Relaxed structures: Sr3Ag2Ga7

One point defect at a time was put into Sr3Ag2Ga7: Ga vacancy (site 1 of 3); Ag-on-Ga antisite (site 1 of 3); Sr vacancy (20-fold site). The perfect cell has 36 atoms. Its lattice was held, and the atoms relaxed.

A neutral Ga vacancy (site 1 of 3) in Sr3Ag2Ga7 (C2/m), 36-atom cell, relaxed in r2SCAN:
{"group": "C2/m", "cell": {"a": 9.926, "b": 17.192, "c": 9.61, "beta": 110.14}, "sites": [["Ag", "4i", 0.1595, 0.5, 0.0065], ["Ag", "8j", 0.1631, 0.1651, 0.9831], ["Ga", "4h", 0, 0.1663, 0.5], ["Ga", "4i", 0.0738, 0.5, 0.252], ["Ga", "8j", 0.0901, 0.166, 0.2448], ["Ga", "8j", 0.1676, 0.0802, 0.7491], ["Ga", "8j", 0.1713, 0.4168, 0.7668], ["Ga", "8j", 0.1735, 0.2552, 0.7562], ["Sr", "2a", 0, 0, 0], ["Sr", "4g", 0, 0.3317, 0], ["Sr", "4i", 0.1463, 0, 0.4266], ["Sr", "8j", 0.1414, 0.3332, 0.4269]]}

A neutral Ga vacancy (site 1 of 3) in Sr3Ag2Ga7 (C2/m), 36-atom cell, relaxed in PBEsol:
{"group": "C2/m", "cell": {"a": 9.84, "b": 17.042, "c": 9.515, "beta": 110.16}, "sites": [["Ag", "4i", 0.1601, 0.5, 0.0047], ["Ag", "8j", 0.1634, 0.1653, 0.9853], ["Ga", "4h", 0, 0.1666, 0.5], ["Ga", "4i", 0.0762, 0.5, 0.2522], ["Ga", "8j", 0.0888, 0.1664, 0.2449], ["Ga", "8j", 0.1692, 0.0806, 0.7501], ["Ga", "8j", 0.1709, 0.417, 0.7642], ["Ga", "8j", 0.1723, 0.2544, 0.756], ["Sr", "2a", 0, 0, 0], ["Sr", "4g", 0, 0.3319, 0], ["Sr", "4i", 0.1449, 0, 0.4266], ["Sr", "8j", 0.1419, 0.3333, 0.4281]]}

A neutral Ag-on-Ga antisite (site 1 of 3) in Sr3Ag2Ga7 (C2/m), 36-atom cell, relaxed in r2SCAN:
{"group": "C2/m", "cell": {"a": 9.926, "b": 17.192, "c": 9.61, "beta": 110.14}, "sites": [["Ag", "2d", 0, 0.5, 0.5], ["Ag", "4i", 0.1624, 0.5, 0.9929], ["Ag", "8j", 0.163, 0.1659, 0.9863], ["Ga", "4h", 0, 0.1666, 0.5], ["Ga", "4i", 0.0835, 0.5, 0.2478], ["Ga", "8j", 0.0882, 0.166, 0.2443], ["Ga", "8j", 0.1695, 0.4152, 0.7565], ["Ga", "8j", 0.1713, 0.2539, 0.7559], ["Ga", "8j", 0.1721, 0.0804, 0.7533], ["Sr", "2a", 0, 0, 0], ["Sr", "4g", 0, 0.3329, 0], ["Sr", "4i", 0.1405, 0, 0.4254], ["Sr", "8j", 0.1428, 0.3322, 0.4265]]}

A neutral Ag-on-Ga antisite (site 1 of 3) in Sr3Ag2Ga7 (C2/m), 36-atom cell, relaxed in PBEsol:
{"group": "C2/m", "cell": {"a": 9.84, "b": 17.042, "c": 9.515, "beta": 110.16}, "sites": [["Ag", "2d", 0, 0.5, 0.5], ["Ag", "4i", 0.1626, 0.5, 0.9929], ["Ag", "8j", 0.1634, 0.166, 0.988], ["Ga", "4h", 0, 0.1666, 0.5], ["Ga", "4i", 0.084, 0.5, 0.2478], ["Ga", "8j", 0.0873, 0.166, 0.2443], ["Ga", "8j", 0.1691, 0.4154, 0.7553], ["Ga", "8j", 0.1705, 0.2535, 0.7559], ["Ga", "8j", 0.1721, 0.0808, 0.7539], ["Sr", "2a", 0, 0, 0], ["Sr", "4g", 0, 0.333, 0], ["Sr", "4i", 0.1407, 0, 0.4264], ["Sr", "8j", 0.1432, 0.3322, 0.4274]]}

A neutral Sr vacancy (20-fold site) in Sr3Ag2Ga7 (C2/m), 36-atom cell, relaxed in r2SCAN:
{"group": "C2/m", "cell": {"a": 9.926, "b": 17.192, "c": 9.61, "beta": 110.14}, "sites": [["Ag", "4i", 0.2148, 0.5, 0.9845], ["Ag", "8j", 0.1398, 0.1469, 0.9805], ["Ga", "2d", 0, 0.5, 0.5], ["Ga", "4h", 0, 0.1617, 0.5], ["Ga", "4i", 0.069, 0.5, 0.2446], ["Ga", "8j", 0.0974, 0.1772, 0.243], ["Ga", "8j", 0.1636, 0.404, 0.7576], ["Ga", "8j", 0.1655, 0.2446, 0.7613], ["Ga", "8j", 0.1928, 0.0792, 0.7515], ["Sr", "4g", 0, 0.3347, 0], ["Sr", "4i", 0.1228, 0, 0.3772], ["Sr", "8j", 0.1444, 0.3342, 0.4326]]}

A neutral Sr vacancy (20-fold site) in Sr3Ag2Ga7 (C2/m), 36-atom cell, relaxed in PBEsol:
{"group": "C2/m", "cell": {"a": 9.84, "b": 17.042, "c": 9.515, "beta": 110.16}, "sites": [["Ag", "4i", 0.207, 0.5, 0.989], ["Ag", "8j", 0.1424, 0.1475, 0.9847], ["Ga", "2d", 0, 0.5, 0.5], ["Ga", "4h", 0, 0.1629, 0.5], ["Ga", "4i", 0.0719, 0.5, 0.2364], ["Ga", "8j", 0.0933, 0.1755, 0.2446], ["Ga", "8j", 0.1627, 0.4072, 0.7562], ["Ga", "8j", 0.1696, 0.2471, 0.767], ["Ga", "8j", 0.1872, 0.081, 0.7505], ["Sr", "4g", 0, 0.334, 0], ["Sr", "4i", 0.1258, 0, 0.3852], ["Sr", "8j", 0.1444, 0.3342, 0.4322]]}
